Relaxed structures: Ga3AlO6

In Ga3AlO6, every Ga atom was replaced by Sc, Y or In. Each began in the structure of Ga3AlO6, and the atoms and the lattice relaxed within its symmetry.

Y3AlO6 (Cm), relaxed in PBE (VASP):
{"group": "Cm", "cell": {"a": 12.115, "b": 3.402, "c": 7.549, "beta": 107.28}, "sites": [["Al", "2a", 0.3623, 0, 0.591], ["O", "2a", 0.2028, 0, 0.5567], ["O", "2a", 0.2062, 0, 0.172], ["O", "2a", 0.2543, 0.5, 0.8844], ["O", "2a", 0.3577, 0.5, 0.4795], ["O", "2a", 0.4719, 0, 0.2232], ["O", "2a", 0.4997, 0, 0.7552], ["Y", "2a", 0.1345, 0, 0.8256], ["Y", "2a", 0.1531, 0.5, 0.3483], ["Y", "2a", 0.3575, 0.5, 0.164]]}

Sc3AlO6 (Cm), held on the lattice of Ga3AlO6, relaxed in PBE (VASP):
{"group": "Cm", "cell": {"a": 12.309, "b": 3.04, "c": 5.838, "beta": 103.99}, "sites": [["Al", "2a", 0.3212, 0, 0.7208], ["O", "2a", 0.0126, 0.5, 0.3563], ["O", "2a", 0.1338, 0, 0.0601], ["O", "2a", 0.182, 0, 0.5424], ["O", "2a", 0.3124, 0.5, 0.9286], ["O", "2a", 0.3545, 0.5, 0.5077], ["O", "2a", 0.4752, 0, 0.8378], ["Sc", "2a", 0.0369, 0, 0.6504], ["Sc", "2a", 0.2009, 0.5, 0.2784], ["Sc", "2a", 0.4706, 0.5, 0.1174]]}
